Relaxed structures: SrRuIrO6

In SrRuIrO6, every O atom was replaced by S or Se. Each began in the structure of SrRuIrO6, and the atoms and the lattice relaxed within its symmetry.

SrRuIrO6 (P312), spin-polarized, relaxed in optB88-vdW (SIESTA):
{"group": "P312", "cell": {"a": 5.333, "c": 5.084}, "sites": [["Ir", "1f", "2/3", "1/3", 0.5], ["O", "6l", 0.0014, 0.3857, 0.7078], ["Ru", "1d", "1/3", "2/3", 0.5], ["Sr", "1a", 0, 0, 0]]}

SrRuIrS6 (P312), unstable to distortion according to a learned potential, relaxed in HSE06 (our DFT code):
{"group": "P312", "cell": {"a": 6.652, "c": 4.47}, "sites": [["Ir", "1f", "2/3", "1/3", 0.5], ["Ru", "1d", "1/3", "2/3", 0.5], ["S", "6l", 0.4065, 0.0005, 0.7899], ["Sr", "1a", 0, 0, 0]]}

SrRuIrS6 (P312), unstable to distortion according to a learned potential, relaxed in optB88-vdW (SIESTA) (doubtful: it relaxed to a cell whose proportions differ from the given one's by over 8%):
{"group": "P312", "cell": {"a": 6.507, "c": 5.213}, "sites": [["Ir", "1f", "2/3", "1/3", 0.5], ["Ru", "1d", "1/3", "2/3", 0.5], ["S", "6l", 0.0003, 0.3972, 0.7524], ["Sr", "1a", 0, 0, 0]]}

SrRuIrSe6 (P312), relaxed in r2SCAN (our DFT code):
{"group": "P312", "cell": {"a": 6.873, "c": 5.145}, "sites": [["Ir", "1f", "2/3", "1/3", 0.5], ["Ru", "1d", "1/3", "2/3", 0.5], ["Se", "6l", 0.0004, 0.3961, 0.762], ["Sr", "1a", 0, 0, 0]]}

SrRuIrSe6 (P312), relaxed in HSE06 (our DFT code):
{"group": "P312", "cell": {"a": 6.95, "c": 4.855}, "sites": [["Ir", "1f", "2/3", "1/3", 0.5], ["Ru", "1d", "1/3", "2/3", 0.5], ["Se", "6l", 0.0002, 0.399, 0.7753], ["Sr", "1a", 0, 0, 0]]}

SrRuIrSe6 (P312), relaxed in optB88-vdW (SIESTA):
{"group": "P312", "cell": {"a": 6.912, "c": 5.349}, "sites": [["Ir", "1f", "2/3", "1/3", 0.5], ["Ru", "1d", "1/3", "2/3", 0.5], ["Se", "6l", 0.0008, 0.3919, 0.7585], ["Sr", "1a", 0, 0, 0]]}
